Crystal record: PbGe7SeTe7 (Cm)

PbGe7SeTe7 was built from SnGe7SeTe7 (Cm; itself made from GeTe by substitution) by replacing Sn by Pb.

How was it computed?
We optimised the atoms and lattice with plane-wave r2SCAN in VASP, keeping the symmetry. We then ran the hybrid HSE06 (VASP) on the result. For comparison we relaxed it with PBEsol (VASP).

Computing times, on virtual CPUs of a shared AMD EPYC server
Method | k-points | One run
r2SCAN (VASP) | 6×6×2 | not given
r2SCAN (GPAW) | 6×6×2 | 25 min on 8 CPUs
PBEsol (VASP) | 6×6×2 | not given
TASK (GPAW) | 6×6×2 | 22 min on 8 CPUs
PBEsol0 (VASP) | 3×3×1 | not given
HSE06 (VASP) | 3×3×1 | not given
One run is the wall time to compute the 16-atom cell from scratch, at fixed geometry with those k-points, plus any analysis of its bands, orbitals and charges, which differs between methods.

Spin-orbit coupling is left out of the properties listed below, though the crystal holds Pb and Te.

Where are the atoms?
data_PbGe7SeTe7
_symmetry_space_group_name_H-M 'Cm'
_symmetry_Int_Tables_number 8
_cell_length_a 15.136
_cell_length_b 4.202
_cell_length_c 14.586
_cell_angle_alpha 90
_cell_angle_beta 98.75
_cell_angle_gamma 90
loop_
_atom_site_label
_atom_site_fract_x
_atom_site_fract_y
_atom_site_fract_z
Ge1 0.0209 0 0.0046
Ge2 0.2663 0 0.8709
Ge3 0.5135 0 0.7641
Ge4 0.7571 0 0.6422
Ge5 0.2622 0 0.3766
Ge6 0.5187 0 0.2485
Ge7 0.7702 0 0.1206
Se1 0.8478 0 0.8061
Pb1 0.0036 0 0.4985
Te1 0.1089 0 0.6983
Te2 0.3486 0 0.5658
Te3 0.621 0 0.4239
Te4 0.8601 0 0.305
Te5 0.1162 0 0.1816
Te6 0.3662 0 0.0539
Te7 0.6189 0 0.9394

What does the calculation predict?
Band gap (eV): r2SCAN gives 0.55, HSE06 gives 0.72, PBEsol gives 0.24
Formation energy (eV/atom): r2SCAN gives −0.090, PBEsol gives −0.128
Volume per atom (Å³): r2SCAN gives 28.66, PBEsol gives 26.65
Harmonic-mean electron mass (m_e): r2SCAN gives 0.294

In r2SCAN the gap is direct; the valence edge is mainly Te p.

What is known of its stability?
At 0 K, the machine-learned potential PET-OMat-S finds no imaginary vibration in a supercell of 64 atoms.